Relaxed structures: Cu4S3O

Hydrostatic pressure was applied to Cu4S3O. The atoms and the lattice relaxed at each pressure.

Cu4S3O (I-42m), relaxed in MS1 (VASP):
{"group": "I-42m", "cell": {"a": 4.681, "c": 11.662}, "sites": [["Cu", "8i", 0.2285, 0.2285, 0.8848], ["O", "2a", 0, 0, 0], ["S", "2b", 0, 0, 0.5], ["S", "4e", 0, 0, 0.2582]]}

Cu4S3O (I-42m), at 2.5 GPa, relaxed in r2SCAN (our DFT code):
{"group": "I-42m", "cell": {"a": 4.579, "c": 11.694}, "sites": [["Cu", "8i", 0.2279, 0.2279, 0.6156], ["O", "2b", 0, 0, 0.5], ["S", "2a", 0, 0, 0], ["S", "4e", 0, 0, 0.2413]]}

Cu4S3O (I-42m), at 2.5 GPa, relaxed in PBEsol (our DFT code):
{"group": "I-42m", "cell": {"a": 4.544, "c": 11.602}, "sites": [["Cu", "8i", 0.2277, 0.2277, 0.6158], ["O", "2b", 0, 0, 0.5], ["S", "2a", 0, 0, 0], ["S", "4e", 0, 0, 0.2398]]}

Cu4S3O (I-42m), at 2.5 GPa, relaxed in MS1 (VASP):
{"group": "I-42m", "cell": {"a": 4.617, "c": 11.652}, "sites": [["Cu", "8i", 0.2274, 0.2274, 0.6155], ["O", "2b", 0, 0, 0.5], ["S", "2a", 0, 0, 0], ["S", "4e", 0, 0, 0.2404]]}

Cu4S3O (I-42m), at 2.5 GPa, relaxed in HSE06 (our DFT code):
{"group": "I-42m", "cell": {"a": 4.645, "c": 11.542}, "sites": [["Cu", "8i", 0.2249, 0.2249, 0.6153], ["O", "2b", 0, 0, 0.5], ["S", "2a", 0, 0, 0], ["S", "4e", 0, 0, 0.2358]]}

Cu4S3O (I-42m), at 5 GPa, relaxed in r2SCAN (our DFT code):
{"group": "I-42m", "cell": {"a": 4.522, "c": 11.699}, "sites": [["Cu", "8i", 0.2273, 0.2273, 0.8842], ["O", "2a", 0, 0, 0], ["S", "2b", 0, 0, 0.5], ["S", "4e", 0, 0, 0.2596]]}

Cu4S3O (I-42m), at 5 GPa, relaxed in PBEsol (our DFT code):
{"group": "I-42m", "cell": {"a": 4.482, "c": 11.631}, "sites": [["Cu", "8i", 0.2268, 0.2268, 0.884], ["O", "2a", 0, 0, 0], ["S", "2b", 0, 0, 0.5], ["S", "4e", 0, 0, 0.2613]]}

Cu4S3O (I-42m), at 5 GPa, relaxed in MS1 (VASP):
{"group": "I-42m", "cell": {"a": 4.555, "c": 11.659}, "sites": [["Cu", "8i", 0.2272, 0.2272, 0.6161], ["O", "2b", 0, 0, 0.5], ["S", "2a", 0, 0, 0], ["S", "4e", 0, 0, 0.2397]]}

Cu4S3O (I-42m), at 5 GPa, relaxed in HSE06 (our DFT code):
{"group": "I-42m", "cell": {"a": 4.581, "c": 11.56}, "sites": [["Cu", "8i", 0.2243, 0.2243, 0.6155], ["O", "2b", 0, 0, 0.5], ["S", "2a", 0, 0, 0], ["S", "4e", 0, 0, 0.2353]]}

Cu4S3O (I-42m), at 7.5 GPa, relaxed in r2SCAN (our DFT code):
{"group": "I-42m", "cell": {"a": 4.468, "c": 11.707}, "sites": [["Cu", "8i", 0.2266, 0.2266, 0.8841], ["O", "2a", 0, 0, 0], ["S", "2b", 0, 0, 0.5], ["S", "4e", 0, 0, 0.2605]]}

Cu4S3O (I-42m), at 7.5 GPa, relaxed in PBEsol (our DFT code):
{"group": "I-42m", "cell": {"a": 4.422, "c": 11.669}, "sites": [["Cu", "8i", 0.2257, 0.2257, 0.6162], ["O", "2b", 0, 0, 0.5], ["S", "2a", 0, 0, 0], ["S", "4e", 0, 0, 0.2377]]}

Cu4S3O (I-42m), at 7.5 GPa, relaxed in MS1 (VASP):
{"group": "I-42m", "cell": {"a": 4.491, "c": 11.693}, "sites": [["Cu", "8i", 0.2268, 0.2268, 0.8834], ["O", "2a", 0, 0, 0], ["S", "2b", 0, 0, 0.5], ["S", "4e", 0, 0, 0.261]]}

Cu4S3O (I-42m), at 7.5 GPa, relaxed in HSE06 (our DFT code):
{"group": "I-42m", "cell": {"a": 4.521, "c": 11.581}, "sites": [["Cu", "8i", 0.2236, 0.2236, 0.6156], ["O", "2b", 0, 0, 0.5], ["S", "2a", 0, 0, 0], ["S", "4e", 0, 0, 0.2347]]}
